Relaxed structures: Co

In pure Co, one Co atom in 27 was replaced by Mn, Fe or Ni. All runs used one cell of 27 atoms, in which the atoms and the lattice relaxed.

Fe substituting for Co in Co (Fm-3m), 1 in 27, spin-polarized, relaxed in PBEsol:
{"group": "Fm-3m", "cell": {"a": 10.42}, "sites": [["Co", "24e", 0, 0, 0.3329], ["Co", "32f", 0.1668, 0.1668, 0.3332], ["Co", "48h", 0, 0.1676, 0.1676], ["Fe", "4a", 0, 0, 0]]}
